Relaxed structures: Ba2Si

Films of Ba2Si with (010) faces were cut to different thicknesses. Each has the bulk's composition, and bare surfaces. The in-plane lattice was held at the bulk's, and all atoms relaxed.

The (010) surface of Ba2Si (Pnma), 5.3 Å film, relaxed in r2SCAN:
12
Lattice="10.1118 0 0 0 8.4714 0 0 0 15.6349" pbc="T T F"
Ba 3.792 3.495 6.258
Ba 8.848 3.495 6.258
Ba 1.264 7.73 6.258
Ba 6.32 7.73 6.258
Si 1.264 2.118 7.817
Si 6.32 2.118 7.817
Si 3.792 6.354 7.817
Si 8.848 6.354 7.817
Ba 3.792 0.741 9.377
Ba 8.848 0.741 9.377
Ba 1.264 4.977 9.377
Ba 6.32 4.977 9.377

The (010) surface of Ba2Si (Pnma), 5.3 Å film, relaxed in PBEsol:
12
Lattice="9.962 0 0 0 8.2805 0 0 0 15.6349" pbc="T T F"
Ba 3.736 3.399 6.253
Ba 8.717 3.399 6.253
Ba 1.245 7.539 6.253
Ba 6.226 7.54 6.253
Si 1.245 2.07 7.817
Si 6.226 2.07 7.817
Si 3.736 6.21 7.817
Si 8.717 6.21 7.817
Ba 3.736 0.741 9.382
Ba 8.717 0.741 9.382
Ba 1.245 4.881 9.382
Ba 6.226 4.881 9.382

The (010) surface of Ba2Si (Pnma), 7.9 Å film, relaxed in r2SCAN:
18
Lattice="10.1118 0 0 0 8.4714 0 0 0 18.2699" pbc="T T F"
Ba 8.813 3.361 5.604
Ba 6.354 7.597 5.604
Si 6.133 2.131 6.689
Si 9.035 6.367 6.689
Ba 3.376 3.821 6.824
Ba 1.68 8.057 6.824
Ba 8.42 0.499 9.135
Ba 4.493 0.829 9.135
Si 1.325 1.913 9.135
Ba 6.747 4.735 9.135
Ba 0.563 5.065 9.135
Si 3.731 6.148 9.135
Ba 3.376 3.821 11.446
Ba 1.68 8.057 11.446
Si 6.133 2.131 11.581
Si 9.035 6.367 11.581
Ba 8.813 3.361 12.666
Ba 6.354 7.597 12.666

The (010) surface of Ba2Si (Pnma), 7.9 Å film, relaxed in PBEsol:
18
Lattice="9.962 0 0 0 8.2805 0 0 0 18.2699" pbc="T T F"
Ba 8.757 3.246 5.709
Ba 6.186 7.387 5.709
Si 6.068 2.096 6.744
Si 8.875 6.236 6.744
Ba 3.317 3.735 6.849
Ba 1.664 7.875 6.849
Ba 8.285 0.498 9.135
Ba 4.414 0.839 9.135
Si 1.304 1.883 9.135
Ba 6.658 4.638 9.135
Ba 0.567 4.979 9.135
Si 3.677 6.023 9.135
Ba 3.317 3.735 11.421
Ba 1.664 7.875 11.421
Si 6.068 2.096 11.526
Si 8.875 6.236 11.526
Ba 8.757 3.246 12.561
Ba 6.186 7.387 12.561

The (010) surface of Ba2Si (Pnma), 10.5 Å film, relaxed in r2SCAN:
24
Lattice="10.1118 0 0 0 8.4714 0 0 0 20.9048" pbc="T T F"
Ba 8.964 3.218 5.965
Ba 6.204 7.454 5.965
Ba 3.303 3.907 6.661
Ba 1.753 8.142 6.661
Si 6.059 2.132 6.842
Si 9.108 6.368 6.842
Si 1.03 2.175 8.747
Si 4.026 6.411 8.747
Ba 8.387 0.309 9.002
Ba 6.78 4.544 9.002
Ba 4.216 1.214 9.304
Ba 0.84 5.45 9.304
Ba 9.272 3.022 11.601
Ba 5.896 7.257 11.601
Ba 3.331 3.927 11.902
Ba 1.725 8.163 11.902
Si 6.085 2.061 12.158
Si 9.082 6.297 12.158
Si 1.004 2.103 14.063
Si 4.052 6.339 14.063
Ba 8.359 0.329 14.244
Ba 6.809 4.565 14.244
Ba 3.908 1.018 14.94
Ba 1.148 5.253 14.94

The (010) surface of Ba2Si (Pnma), 10.5 Å film, relaxed in PBEsol:
24
Lattice="9.962 0 0 0 8.2805 0 0 0 20.9048" pbc="T T F"
Ba 8.853 3.082 6.069
Ba 6.09 7.222 6.069
Ba 3.216 3.812 6.723
Ba 1.765 7.952 6.723
Si 5.962 2.073 6.9
Si 8.981 6.213 6.9
Si 1.03 2.105 8.81
Si 3.951 6.245 8.81
Ba 8.257 0.279 9.065
Ba 6.686 4.419 9.065
Ba 4.158 1.19 9.339
Ba 0.823 5.331 9.339
Ba 9.139 2.95 11.565
Ba 5.804 7.09 11.565
Ba 3.276 3.861 11.84
Ba 1.705 8.002 11.84
Si 6.011 2.035 12.095
Si 8.932 6.175 12.095
Si 0.981 2.068 14.005
Si 4 6.208 14.005
Ba 8.197 0.328 14.181
Ba 6.746 4.468 14.181
Ba 3.872 1.058 14.836
Ba 1.109 5.199 14.836

The (010) surface of Ba2Si (Pnma), 13.2 Å film, relaxed in r2SCAN:
30
Lattice="10.1118 0 0 0 8.4714 0 0 0 23.5398" pbc="T T F"
Ba 8.902 3.203 5.82
Ba 6.266 7.439 5.82
Si 6.024 2.111 6.669
Ba 3.29 3.897 6.715
Si 9.144 6.347 6.669
Ba 1.766 8.133 6.715
Si 1.05 2.075 8.937
Si 4.006 6.31 8.937
Ba 8.34 0.272 8.988
Ba 6.827 4.508 8.988
Ba 4.269 1.128 9.179
Ba 0.787 5.363 9.179
Si 6.124 2.118 11.77
Ba 9.253 3.002 11.77
Ba 3.442 4.081 11.77
Si 9.044 6.354 11.77
Ba 5.915 7.238 11.77
Ba 1.614 8.317 11.77
Ba 4.269 1.128 14.361
Ba 0.787 5.363 14.361
Ba 8.34 0.272 14.552
Si 1.05 2.075 14.603
Ba 6.827 4.508 14.552
Si 4.006 6.31 14.603
Ba 3.29 3.897 16.825
Ba 1.766 8.133 16.825
Si 6.024 2.111 16.871
Si 9.144 6.347 16.871
Ba 8.902 3.203 17.72
Ba 6.266 7.439 17.72

The (010) surface of Ba2Si (Pnma), 13.2 Å film, relaxed in PBEsol:
30
Lattice="9.962 0 0 0 8.2805 0 0 0 23.5398" pbc="T T F"
Ba 8.819 3.086 5.99
Ba 6.124 7.226 5.99
Si 5.949 2.069 6.787
Ba 3.224 3.807 6.799
Si 8.994 6.21 6.787
Ba 1.757 7.947 6.799
Si 1.051 2.033 8.995
Si 3.93 6.173 8.995
Ba 8.213 0.277 9.082
Ba 6.73 4.417 9.082
Ba 4.196 1.12 9.244
Ba 0.785 5.26 9.244
Si 6.062 2.089 11.77
Ba 9.148 2.95 11.77
Ba 3.359 3.971 11.77
Si 8.881 6.229 11.77
Ba 5.795 7.09 11.77
Ba 1.622 8.112 11.77
Ba 4.196 1.12 14.296
Ba 0.785 5.26 14.296
Ba 8.213 0.277 14.458
Si 1.051 2.033 14.545
Ba 6.73 4.417 14.458
Si 3.93 6.173 14.545
Ba 3.224 3.807 16.741
Ba 1.757 7.947 16.741
Si 5.949 2.069 16.753
Si 8.994 6.21 16.753
Ba 8.819 3.086 17.55
Ba 6.124 7.226 17.55
